Relaxed structures: CuSi2P3

In CuSi2P3, one P atom in 18 (site 2 of 3) was replaced by As or Se. All runs used one cell of 36 atoms, in which the atoms and the lattice relaxed.

As substituting for P (site 2 of 3) in CuSi2P3 (Cc), 1 in 18, relaxed in r2SCAN:
36
Lattice="-1.1113 -5.5629 -6.0519 -1.109 5.5693 -6.0581 8.4866 0.0051 -6.0521" pbc="T T T"
Cu 5.222 -0.941 -15.127
P 4.202 0.943 -14.369
Cu 7.372 -4.611 -12.091
Si 4.141 -2.758 -12.095
Si 1.109 -0.865 -12.103
Cu 4.178 0.973 -12.113
Si 7.284 2.797 -12.111
P 6.324 -2.746 -11.365
P 3.131 2.827 -11.359
P 3.177 -0.909 -11.34
P -0.095 0.919 -11.345
P 6.29 0.916 -11.334
P 6.352 4.643 -11.331
Si 3.232 -4.631 -9.059
Si 6.282 -2.782 -9.072
Cu 3.137 -0.954 -9.086
Si 0.03 0.924 -9.056
Si 3.097 2.785 -9.063
Si -0.106 -2.788 -8.997
Si 6.428 0.927 -9.047
P -1.134 2.762 -8.351
P 2.085 -2.8 -8.312
P -1.144 -0.897 -8.301
P 5.256 -0.901 -8.311
P 2.116 0.933 -8.34
P 5.281 2.764 -8.336
P 2.069 4.679 -8.332
Cu 2.153 0.843 -6.105
Si 2.052 -2.773 -6.017
Si -1.017 -0.906 -6.018
Si 5.39 -0.906 -6.023
P 1.065 -0.938 -5.27
P 4.232 0.921 -5.292
As 1.059 2.781 -5.324
Cu 1.045 -0.949 -3.015
P 0.017 0.921 -2.238

Se substituting for P (site 2 of 3) in CuSi2P3 (Cc), 1 in 18, relaxed in r2SCAN:
36
Lattice="-1.162 -5.5472 -6.0865 -1.1554 5.5614 -6.1006 8.4342 0.0127 -6.0134" pbc="T T T"
Cu 5.114 -0.929 -15.178
P 4.086 0.948 -14.416
Si 1.075 -0.802 -12.183
Cu 4.079 0.979 -12.155
Si 7.066 2.769 -12.196
Si 4.053 -2.753 -12.132
P 6.216 -2.745 -11.374
P -0.18 0.927 -11.399
P 3.041 2.83 -11.375
P 6.255 4.636 -11.35
P 3.097 -0.908 -11.35
P 6.18 0.895 -11.335
Si 3.166 -4.61 -9.076
Si 6.202 -2.767 -9.086
Cu 3.069 -0.928 -9.092
Si -0.035 0.924 -9.107
Si 3.039 2.789 -9.09
Si 6.348 0.944 -9.043
Si -0.137 -2.794 -8.919
P -1.22 2.752 -8.431
P 2.003 4.671 -8.356
P 2.038 -2.782 -8.307
P -1.211 -0.898 -8.347
P 5.19 -0.889 -8.304
P 2.038 0.956 -8.347
P 5.207 2.776 -8.334
Cu -1.145 -4.612 -6.086
Si -1.062 -0.928 -6.061
Cu 2.109 0.849 -6.12
Si 2.026 -2.753 -6.019
Si 5.335 -0.902 -6.012
P 1.011 -0.926 -5.283
P 4.177 0.933 -5.277
Se 0.95 2.872 -5.301
Cu 1.033 -0.957 -3.027
P -0.007 0.901 -2.257

Se substituting for P (site 2 of 3) in CuSi2P3 (Cc), 1 in 18, relaxed in PBEsol:
36
Lattice="-1.1467 -5.5249 -6.0623 -1.1402 5.5399 -6.0773 8.421 0.013 -6.0085" pbc="T T T"
Cu 5.125 -0.933 -15.139
P 4.115 0.925 -14.365
Si 7.064 2.76 -12.159
Si 4.064 -2.739 -12.095
Si 1.104 -0.789 -12.145
Cu 4.087 0.986 -12.126
P -0.169 0.926 -11.363
P 6.227 -2.739 -11.347
P 3.128 -0.883 -11.304
P 6.169 0.888 -11.308
P 3.058 2.817 -11.346
P 6.272 4.642 -11.314
Si 3.179 -4.598 -9.053
Si 6.2 -2.758 -9.06
Cu 3.074 -0.933 -9.068
Si -0.011 0.912 -9.076
Si 3.044 2.774 -9.063
Si 6.345 0.933 -9.021
Si -0.13 -2.79 -8.884
P -1.19 2.742 -8.403
P 2.053 -2.769 -8.289
P -1.207 -0.894 -8.319
P 5.176 -0.889 -8.286
P 2.062 0.932 -8.311
P 5.212 2.771 -8.319
P 2.001 4.652 -8.338
Cu -1.13 -4.584 -6.069
Cu 2.096 0.88 -6.095
Si 2.027 -2.738 -6.002
Si -1.042 -0.921 -6.039
Si 5.334 -0.892 -6
P 1.032 -0.899 -5.261
P 4.16 0.932 -5.271
Se 0.959 2.861 -5.286
Cu 1.035 -0.967 -3.025
P 0.005 0.869 -2.243

Se substituting for P (site 2 of 3) in CuSi2P3 (Cc), 1 in 18, relaxed in HSE06:
36
Lattice="-1.1988 -5.5711 -6.111 -1.1879 5.5682 -6.1104 8.409 0.0081 -5.9775" pbc="T T T"
Cu 5.043 -0.949 -15.176
P 4.005 0.955 -14.431
Si 1.003 -0.839 -12.185
Cu 4.019 0.967 -12.151
Si 7 2.745 -12.201
Si 3.983 -2.784 -12.141
P 6.14 -2.755 -11.37
P 3.025 -0.947 -11.364
P -0.23 0.905 -11.406
P 2.973 2.84 -11.369
P 6.136 0.873 -11.312
P 6.189 4.603 -11.346
Si 3.123 -4.633 -9.075
Si 6.15 -2.773 -9.087
Cu 3.025 -0.93 -9.085
Si -0.084 0.922 -9.119
Si 2.995 2.797 -9.087
Si -0.163 -2.795 -8.954
Si 6.317 0.945 -9.027
P -1.29 2.737 -8.461
P -1.237 -0.907 -8.362
P 1.982 0.976 -8.354
P 1.996 -2.815 -8.298
P 5.169 -0.89 -8.288
P 5.156 2.759 -8.314
P 1.975 4.678 -8.338
Cu -1.179 -4.641 -6.106
Si -1.095 -0.946 -6.082
Cu 2.071 0.848 -6.106
Si 1.996 -2.781 -6.017
Si 5.312 -0.913 -5.998
P 0.969 -0.964 -5.295
P 4.162 0.922 -5.25
Se 0.898 2.89 -5.291
Cu 1.02 -0.954 -3.019
P -0.02 0.937 -2.273
